Zr3ScInGa (P3m1)

Zr3ScInGa was derived from Sc4InGa (P-6m2; itself made from Ni2In by substitution) by replacing 75% of the Sc by Zr in an ordered pattern.

Structure relaxed by PBE in the program GPAW. Relaxed separately: the machine-learned potential MACE-MPA-0.

Computing times, on virtual CPUs of a shared server
Method | k-points | One run
PBE (GPAW) | 8×8×6 | 3.1 min on 2 CPUs
MACE-MPA-0 | n/a | under 1 s on 1 CPU
One run is the wall time to compute the 6-atom cell from scratch, at fixed geometry with those k-points, plus any analysis of its bands, orbitals and charges, which differs between methods.

The density of states is a broadened average over interpolated bands, and can be 20% or more from the value at the Fermi level itself.

Trigonal, P3m1 (No. 156), with a = 4.968 Å, c = 6.009 Å
Sc 1a (0, 0, 0.255)
Zr 1a (0, 0, 0.744), 1c (2/3, 1/3, 0.511), 1b (1/3, 2/3, 0.985)
Ga 1b (1/3, 2/3, 0.496)
In 1c (2/3, 1/3, 0.008)

At 0 K, MACE-MPA-0 finds no imaginary vibration in a supercell of 48 atoms. Its PBE energy of mixing from Sc4InGa and Zr4InGa in the P-6m2 structure is +35 meV/atom.

Method | Formation energy (eV/atom) | Volume per atom (Å³) | Bulk modulus (GPa) | Density of states within 0.4 eV of E_F (states/eV per atom)
PBE | −0.325 | 21.41 | n/a | 1.10
MACE-MPA-0 | −0.329 | 21.37 | 93 | n/a

It has no band gap in PBE, and the states at the Fermi level are mainly Zr d and Sc d.